Zr6IrNi6Al16 (Fm-3m)

The starting structure is that of Zr6Ir7Al16 (Fm-3m), with the Ir on one of its sites replaced by Ni.

Method
VASP relaxed the atoms and the lattice in PBE, with PBE PAW potentials (Al, Ni_pv, Zr_sv, Ir), a 520 eV cutoff, Gaussian smearing of 0.1 eV and 4×4×4 k-points along the computed cell's own vectors. The spins are collinear and spin–orbit coupling is left out, so no moment has an orbital part. An atom's moment is the part within a sphere round it, so the atoms' moments needn't add up to the cell's.

Computing times, on virtual CPUs of a shared server
Method | k-points | Work | Runs | Total CPU time
PBE (VASP) | 4×4×4 | 1 cell of 29 atoms, relaxed | 4 | 3.5 h
A total includes any relaxation, mostly from another method's geometry, and further runs for band edges, spin states, other properties or references, whose cells and meshes can differ.

The PBE formation energy is against the pure elements, each relaxed by the same method, and has no fitted corrections. In a test on known compounds, such values lay typically 0.05 eV per atom from measured enthalpies, and over 0.18 in one case of ten. It doesn't show whether the crystal is stable against other compounds.

Results
Property | Method and value
Net spin moment of the 29-atom cell | PBE gives 0.00 μB
Formation energy | PBE gives −0.676 eV/atom
Volume | PBE gives 15.35 Å³ per atom

In PBE the state given has no atom with a moment of 0.1 μB or more, and no gap or one of under 0.1 eV. Its spins started with sizes of 1.5 μB on Ni. The crystal was first relaxed from a start with parallel spins, and two other patterns of signs were then tried at that geometry. Both ended with much the same moments as the first. An order that wasn't tried may lie lower. The relaxation kept the symmetry of the atoms and their starting spins. Any distortions of under 0.02 Å were then averaged out.

Structure
The crystal is cubic, Fm-3m (No. 225), with a = 12.121 Å. These and the sites are of the conventional cell, and the computed one has 29 atoms.

Element | Site | Position | Spin moment in PBE (μB)
Al | 32f | 0.1206, 0.1206, 0.3794 | 0.00
Al | 32f | 0.1659, 0.1659, 0.1659 | 0.00
Ni | 24d | 0, 1/4, 1/4 | 0.00
Zr | 24e | 0, 0, 0.1918 | 0.00
Ir | 4b | 0, 0, 1/2 | 0.00